Hf5TaVC3 (P3m1)

Hf5TaVC3 was derived from Ti5TaSiC3 (P3m1; itself made from Ti3C2 by substitution) by replacing Ti by Hf, then replacing Si by V.

Method
Structure relaxed by r2SCAN in the program VASP. Also run on that structure: the hybrid HSE06 (VASP).

Computing times, on virtual CPUs of a shared Intel Xeon server
Method | k-points | One run
r2SCAN (VASP) | 11×11×2 | not given
r2SCAN+SOC (VASP) | 11×11×2 | not given
r2SCAN+rVV10 (VASP) | 11×11×2 | not given
HSE06 (VASP) | 10×10×2 | not given
PBEsol+DMFT (w2dynamics) | 14×14×2 | 6.5 min on 8 CPUs
One run is the wall time to compute the 10-atom cell from scratch, at fixed geometry with those k-points, plus any analysis of its bands, orbitals and charges, which differs between methods. HSE06 (VASP) takes its exact exchange from every second k-point along each axis. DMFT's k-points and times are for primitive cells, which can have fewer atoms, and one run covers its bands and all the iterations of its loop.

A machine-learned potential finds that this structure, once disturbed, distorts and gains at least 100 meV per atom. r2SCAN tends to overstate a metal's moments. The formation energy's elemental references include diamond-cubic C. HSE06 tends to make a metal's bands too wide and its moments too large, so a GGA is often nearer to measurement. The density of states is a broadened average over interpolated bands, and can be 20% or more from the value at the Fermi level itself. The spins were started parallel, and another order may lie lower.

Structure
The crystal is trigonal (P3m1). Its primitive cell in JSON:
{"lattice_angstrom": [[3.21, 0.0, 0.0], [-1.605, 2.7799, 0.0], [0.0, 0.0, 18.0029]], "species": ["C", "C", "C", "V", "Hf", "Hf", "Hf", "Hf", "Hf", "Ta"], "fractional": [[0.0, 0.0, 0.9284], [0.6667, 0.3333, 0.3856], [0.6667, 0.3333, 0.084], [0.0, 0.0, 0.5923], [0.0, 0.0, 0.3183], [0.0, 0.0, 0.1497], [0.6667, 0.3333, 0.7088], [0.3333, 0.6667, 0.0064], [0.3333, 0.6667, 0.4601], [0.6667, 0.3333, 0.8664]]}

Properties
Property | r2SCAN | HSE06
Formation energy (eV/atom) | −0.517 | n/a
Spin moment per atom (μB) | 0.18 | 0.18
Volume per atom (Å³) | 16.06 | n/a
Density of states at E_F (states/eV per atom) | 0.39 | 0.21

It has no band gap in r2SCAN, and the states at the Fermi level are mainly Hf d and V d. It has none in HSE06 either. PBEsol in the program VASP disagrees on the density of states at E_F, giving 0.59 states/eV per atom. r2SCAN-L in the program VASP has no result, as it failed a test of convergence. Dynamical mean-field theory (PBEsol+DMFT in w2dynamics; U = 4.9 eV and J = 0.64 eV on V d) describes the paramagnet at 600 K. Such results depend on U and J. The paramagnet is a metal whose quasiparticles are damped, so its mass enhancement is rough. It has a mass enhancement of 1.9 and unscreened d moments of up to 1.6 μB.

Stability
At 0 K, the machine-learned potential MACE-MPA-0 finds it unstable, with imaginary vibration at the zone centre (down to 57i cm⁻¹).